Relaxed structures: Ga2PAs

In Ga2PAs, one P atom in 8 (site 1 of 4) was replaced by S, Se or Sn. All runs used one cell of 32 atoms, in which the atoms and the lattice relaxed.

Ga2PAs (Pm), relaxed in r2SCAN:
{"group": "Pm", "cell": {"a": 6.81, "b": 3.931, "c": 13.028, "beta": 100.03}, "sites": [["As", "1a", 0.4362, 0, 0.3107], ["As", "1a", 0.9397, 0, 0.8146], ["As", "1b", 0.4364, 0.5, 0.8139], ["As", "1b", 0.6886, 0.5, 0.5614], ["Ga", "1a", 0.0022, 0, 0.0047], ["Ga", "1a", 0.2482, 0, 0.7453], ["Ga", "1a", 0.493, 0, 0.5003], ["Ga", "1a", 0.7565, 0, 0.2496], ["Ga", "1b", 0.0055, 0.5, 0.4964], ["Ga", "1b", 0.2426, 0.5, 0.2471], ["Ga", "1b", 0.5014, 0.5, 0.0059], ["Ga", "1b", 0.7502, 0.5, 0.7508], ["P", "1a", 0.1851, 0, 0.5601], ["P", "1a", 0.6896, 0, 0.0646], ["P", "1b", 0.1867, 0.5, 0.0636], ["P", "1b", 0.9383, 0.5, 0.3111]]}

Ga2PAs (Pm), relaxed in PBEsol:
{"group": "Pm", "cell": {"a": 6.798, "b": 3.924, "c": 12.999, "beta": 100.04}, "sites": [["As", "1a", 0.4362, 0, 0.3106], ["As", "1a", 0.9399, 0, 0.8147], ["As", "1b", 0.4362, 0.5, 0.8141], ["As", "1b", 0.6888, 0.5, 0.5613], ["Ga", "1a", 0.0023, 0, 0.0049], ["Ga", "1a", 0.2481, 0, 0.745], ["Ga", "1a", 0.4927, 0, 0.5003], ["Ga", "1a", 0.7568, 0, 0.2496], ["Ga", "1b", 0.0057, 0.5, 0.4963], ["Ga", "1b", 0.2424, 0.5, 0.247], ["Ga", "1b", 0.5015, 0.5, 0.0062], ["Ga", "1b", 0.7502, 0.5, 0.7509], ["P", "1a", 0.1848, 0, 0.5599], ["P", "1a", 0.6896, 0, 0.0646], ["P", "1b", 0.1866, 0.5, 0.0635], ["P", "1b", 0.9382, 0.5, 0.311]]}

S substituting for P (site 1 of 4) in Ga2PAs (Pm), 1 in 8, relaxed in r2SCAN:
32
Lattice="-6.8265 3.9651 -0.0082 -6.8265 -3.9651 -0.0082 4.5665 0 12.8488" pbc="T T T"
Ga -3.413 -1.978 0.092
Ga -6.821 0 0.069
Ga 0.006 0 0.084
Ga -3.413 1.978 0.092
P -5.7 -1.981 0.802
P -9.099 0 0.811
P -2.267 0 0.824
P -5.7 1.981 0.802
Ga -5.733 -1.976 3.156
Ga -9.052 0 3.191
Ga -2.228 0 3.197
Ga -5.733 1.976 3.156
P -7.956 -1.985 3.97
As -11.396 0 3.958
As -4.557 0 3.966
P -7.956 1.985 3.97
Ga -7.937 -1.903 6.333
Ga -7.937 1.903 6.333
Ga -11.35 0 6.382
Ga -4.588 0 6.391
As -3.404 -1.969 7.217
P -6.811 0 7.196
S -0.01 0 7.194
As -3.404 1.969 7.217
Ga -6.822 0 9.576
Ga -3.392 -1.99 9.654
Ga 0.027 0 9.656
Ga -3.392 1.99 9.654
As -5.681 -1.969 10.447
As -5.681 1.969 10.447
As -9.081 0 10.463
As -2.261 0 10.455

S substituting for P (site 1 of 4) in Ga2PAs (Pm), 1 in 8, relaxed in PBEsol:
32
Lattice="-6.8153 3.9573 -0.0096 -6.8153 -3.9573 -0.0096 4.5617 0 12.8231" pbc="T T T"
Ga -3.407 -1.974 0.094
Ga -6.808 0 0.07
Ga 0.007 0 0.087
Ga -3.407 1.974 0.094
P -5.69 -1.977 0.797
P -9.084 0 0.808
P -2.262 0 0.821
P -5.69 1.977 0.797
Ga -5.723 -1.972 3.146
Ga -5.723 1.972 3.146
Ga -9.033 0 3.185
Ga -2.223 0 3.188
As -11.376 0 3.944
P -7.941 -1.982 3.957
As -4.549 0 3.953
P -7.941 1.982 3.957
Ga -7.921 -1.903 6.317
Ga -7.921 1.903 6.317
Ga -11.334 0 6.368
Ga -4.581 0 6.375
As -3.397 -1.963 7.204
P -6.799 0 7.18
S -0.01 0 7.176
As -3.397 1.963 7.204
Ga -3.385 -1.986 9.636
Ga -6.81 0 9.553
Ga 0.03 0 9.629
Ga -3.385 1.986 9.636
As -5.671 -1.964 10.427
As -9.063 0 10.443
As -2.254 0 10.435
As -5.671 1.964 10.427

Se substituting for P (site 1 of 4) in Ga2PAs (Pm), 1 in 8, relaxed in r2SCAN:
32
Lattice="-6.8419 3.9761 -0.0106 -6.8419 -3.9761 -0.0106 4.5813 0 12.8946" pbc="T T T"
Ga -3.417 -1.989 0.099
Ga -6.839 0 0.075
Ga 0.007 0 0.088
Ga -3.417 1.989 0.099
P -5.712 -1.986 0.804
P -9.118 0 0.809
P -2.272 0 0.826
P -5.712 1.986 0.804
Ga -5.744 -1.982 3.163
Ga -9.071 0 3.175
Ga -2.232 0 3.203
Ga -5.744 1.982 3.163
P -7.978 -1.982 3.963
As -11.411 0 3.951
As -4.567 0 3.974
P -7.978 1.982 3.963
Ga -7.981 -1.864 6.323
Ga -7.981 1.864 6.323
Ga -11.314 0 6.371
Ga -4.598 0 6.402
As -3.41 -1.972 7.241
P -6.827 0 7.215
Se -0.012 0 7.225
As -3.41 1.972 7.241
Ga -6.837 0 9.607
Ga -3.393 -1.999 9.688
Ga -3.393 1.999 9.688
Ga 0.032 0 9.782
As -5.683 -1.963 10.499
As -9.097 0 10.5
As -2.274 0 10.509
As -5.683 1.963 10.499

Se substituting for P (site 1 of 4) in Ga2PAs (Pm), 1 in 8, relaxed in PBEsol:
32
Lattice="-6.8309 3.9685 -0.0116 -6.8309 -3.9685 -0.0116 4.5758 0 12.8676" pbc="T T T"
Ga -3.411 -1.985 0.102
Ga -6.826 0 0.077
Ga 0.008 0 0.091
Ga -3.411 1.985 0.102
P -5.703 -1.983 0.799
P -9.102 0 0.806
P -2.268 0 0.822
P -5.703 1.983 0.799
Ga -5.735 -1.978 3.153
Ga -9.053 0 3.169
Ga -2.227 0 3.195
Ga -5.735 1.978 3.153
As -11.392 0 3.937
P -7.965 -1.979 3.95
As -4.559 0 3.96
P -7.965 1.979 3.95
Ga -7.967 -1.863 6.306
Ga -7.967 1.863 6.306
Ga -11.297 0 6.356
Ga -4.592 0 6.385
As -3.404 -1.966 7.227
P -6.815 0 7.198
Se -0.011 0 7.209
As -3.404 1.966 7.227
Ga -6.826 0 9.583
Ga -3.386 -1.995 9.669
Ga -3.386 1.995 9.669
Ga 0.034 0 9.757
As -5.673 -1.957 10.479
As -9.081 0 10.479
As -2.27 0 10.488
As -5.673 1.957 10.479

Sn substituting for P (site 1 of 4) in Ga2PAs (Pm), 1 in 8, spin-polarized, relaxed in r2SCAN:
32
Lattice="-6.8142 3.9652 0.0079 -6.8142 -3.9652 0.0079 4.5278 0 13.0051" pbc="T T T"
Ga -3.403 -1.998 0.101
Ga -6.829 0 0.09
Ga 0.004 0 0.069
Ga -3.403 1.998 0.101
P -5.69 -1.98 0.839
P -9.083 0 0.85
P -2.269 0 0.849
P -5.69 1.98 0.839
Ga -5.729 -1.977 3.207
Ga -9.042 0 3.178
Ga -2.232 0 3.238
Ga -5.729 1.977 3.207
P -7.968 -1.953 4.005
As -11.346 0 3.998
As -4.556 0 4.046
P -7.968 1.953 4.005
Ga -7.938 -1.873 6.367
Ga -11.28 0 6.413
Ga -7.938 1.873 6.367
Ga -4.601 0 6.494
As -3.398 -1.976 7.317
P -6.838 0 7.293
As -3.398 1.976 7.317
Sn -0.043 0 7.362
Ga -6.831 0 9.711
Ga -3.417 -1.985 9.787
Ga -3.417 1.985 9.787
Ga -0.008 0 9.898
As -9.091 0 10.621
As -5.692 -1.955 10.659
As -2.305 0 10.664
As -5.692 1.955 10.659

Sn substituting for P (site 1 of 4) in Ga2PAs (Pm), 1 in 8, spin-polarized, relaxed in PBEsol:
32
Lattice="-6.7969 3.9575 0.0084 -6.7969 -3.9575 0.0084 4.5155 0 12.9812" pbc="T T T"
Ga -3.394 -1.995 0.104
Ga -6.811 0 0.093
Ga 0.004 0 0.071
Ga -3.394 1.995 0.104
P -5.676 -1.976 0.837
P -9.06 0 0.849
P -2.264 0 0.847
P -5.676 1.976 0.837
Ga -5.716 -1.973 3.2
Ga -9.018 0 3.172
Ga -2.225 0 3.231
Ga -5.716 1.973 3.2
P -7.949 -1.95 3.996
As -11.318 0 3.991
As -4.545 0 4.038
P -7.949 1.95 3.996
Ga -7.916 -1.87 6.352
Ga -11.257 0 6.403
Ga -7.916 1.87 6.352
Ga -4.591 0 6.484
As -3.387 -1.971 7.304
P -6.823 0 7.279
As -3.387 1.971 7.304
Sn -0.048 0 7.355
Ga -6.816 0 9.687
Ga -3.408 -1.982 9.767
Ga -3.408 1.982 9.767
Ga -0.006 0 9.886
As -5.678 -1.948 10.642
As -9.068 0 10.605
As -2.301 0 10.646
As -5.678 1.948 10.642
